Relaxed structures: Re

A uniaxial stress strained pure Re along [1-100]. Positive strain is tensile. The atoms and the rest of the lattice relaxed, so that the only stress is the imposed one.

Re (P63/mmc), -1.6% uniaxial strain along [1-100], relaxed in PBE (GPAW):
{"group": "Cmcm", "cell": {"a": 2.79, "b": 4.725, "c": 4.494}, "sites": [["Re", "4c", 0, 0.332, 0.75]]}

Re (P63/mmc), -0.8% uniaxial strain along [1-100], relaxed in PBE (GPAW):
{"group": "Cmcm", "cell": {"a": 2.781, "b": 4.764, "c": 4.487}, "sites": [["Re", "4c", 0, 0.3327, 0.75]]}

Re (P63/mmc), +0.8% uniaxial strain along [1-100], relaxed in PBE (GPAW):
{"group": "Cmcm", "cell": {"a": 2.764, "b": 4.841, "c": 4.473}, "sites": [["Re", "4c", 0, 0.334, 0.25]]}

Re (P63/mmc), +1.6% uniaxial strain along [1-100], relaxed in PBE (GPAW):
{"group": "Cmcm", "cell": {"a": 2.757, "b": 4.879, "c": 4.464}, "sites": [["Re", "4c", 0, 0.3347, 0.25]]}

Re (P63/mmc), +1.6% uniaxial strain along [1-100], relaxed in PBEsol (VASP):
{"group": "Cmcm", "cell": {"a": 2.736, "b": 4.841, "c": 4.425}, "sites": [["Re", "4c", 0, 0.3349, 0.25]]}

Re (P63/mmc), +1.6% uniaxial strain along [1-100], relaxed in r2SCAN (VASP):
{"group": "Cmcm", "cell": {"a": 2.743, "b": 4.854, "c": 4.447}, "sites": [["Re", "4c", 0, 0.3348, 0.25]]}

Re (P63/mmc), +1.6% uniaxial strain along [1-100], other dimensions held, relaxed in PBE (GPAW):
{"group": "Cmcm", "cell": {"a": 2.772, "b": 4.879, "c": 4.48}, "sites": [["Re", "4c", 0, 0.3343, 0.25]]}
